Relaxed structures: YNiIn

The crystal structure of YNiIn was changed from P-62m to Pnma, P63/mmc or C2/m. The composition was held, and the atoms and the lattice relaxed within each structure's symmetry.

YNiIn (Pnma), relaxed in PBEsol (VASP):
{"group": "Pnma", "cell": {"a": 6.812, "b": 4.337, "c": 7.933}, "sites": [["In", "4c", 0.1508, 0.25, 0.4367], ["Ni", "4c", 0.2424, 0.75, 0.6178], ["Y", "4c", 0.0309, 0.25, 0.8206]]}

YNiIn (P63/mmc), unstable to distortion according to a learned potential, relaxed in PBEsol (VASP):
{"group": "P6_3/mmc", "cell": {"a": 4.533, "c": 6.695}, "sites": [["In", "2d", "1/3", "2/3", 0.75], ["Ni", "2c", "1/3", "2/3", 0.25], ["Y", "2a", 0, 0, 0]]}
